Relaxed structures: AlBAs2

In AlBAs2, one As atom in 14 (next to 1 B) was replaced by C, Si or S. All runs used one cell of 28 atoms, in which the atoms and the lattice relaxed.

AlBAs2 (R3m), relaxed in LDA (GPAW):
{"group": "R3m", "cell": {"a": 3.647, "c": 18.466}, "sites": [["Al", "3a", 0, 0, 0.4986], ["As", "3a", 0, 0, 0.3662], ["As", "3a", 0, 0, 0.887], ["B", "3a", 0, 0, 0.9982]]}

C substituting for As (next to 1 B) in AlBAs2 (R3m), 1 in 14, relaxed in LDA (GPAW):
{"group": "R3", "cell": {"a": 9.474, "c": 18.211}, "sites": [["Al", "3a", 0, 0, 0.5031], ["Al", "9b", 0.0389, 0.8401, 0.1597], ["Al", "9b", 0.1454, 0.4307, 0.5048], ["As", "3a", 0, 0, 0.6341], ["As", "9b", 0.0455, 0.8116, 0.2962], ["As", "9b", 0.0481, 0.8041, 0.7787], ["As", "9b", 0.1435, 0.4231, 0.1135], ["As", "9b", 0.1455, 0.4326, 0.6381], ["B", "3a", 0, 0, 0.025], ["B", "9b", 0.047, 0.8091, 0.6665], ["B", "9b", 0.142, 0.4307, 0.0015], ["C", "3a", 0, 0, 0.1111]]}

Si substituting for As (next to 1 B) in AlBAs2 (R3m), 1 in 14, relaxed in LDA (GPAW):
{"group": "R3", "cell": {"a": 9.573, "c": 18.607}, "sites": [["Al", "3a", 0, 0, 0.5026], ["Al", "9b", 0.0449, 0.8169, 0.1698], ["Al", "9b", 0.1419, 0.4259, 0.5017], ["As", "3a", 0, 0, 0.6346], ["As", "9b", 0.048, 0.8094, 0.301], ["As", "9b", 0.049, 0.8089, 0.7795], ["As", "9b", 0.1424, 0.4281, 0.6331], ["As", "9b", 0.1453, 0.4267, 0.1124], ["B", "3a", 0, 0, 0], ["B", "9b", 0.0482, 0.8095, 0.6691], ["B", "9b", 0.1433, 0.4283, 0.0021], ["Si", "3a", 0, 0, 0.1067]]}

S substituting for As (next to 1 B) in AlBAs2 (R3m), 1 in 14, relaxed in LDA (GPAW):
{"group": "R3", "cell": {"a": 9.541, "c": 18.525}, "sites": [["Al", "3a", 0, 0, 0.5026], ["Al", "9b", 0.0449, 0.8142, 0.1685], ["Al", "9b", 0.1472, 0.4271, 0.5025], ["As", "3a", 0, 0, 0.634], ["As", "9b", 0.0473, 0.8109, 0.3006], ["As", "9b", 0.054, 0.8119, 0.7787], ["As", "9b", 0.1425, 0.4285, 0.6343], ["As", "9b", 0.1431, 0.4254, 0.1129], ["B", "3a", 0, 0, 0.0021], ["B", "9b", 0.0482, 0.8101, 0.6679], ["B", "9b", 0.1432, 0.4289, 0.002], ["S", "3a", 0, 0, 0.1092]]}
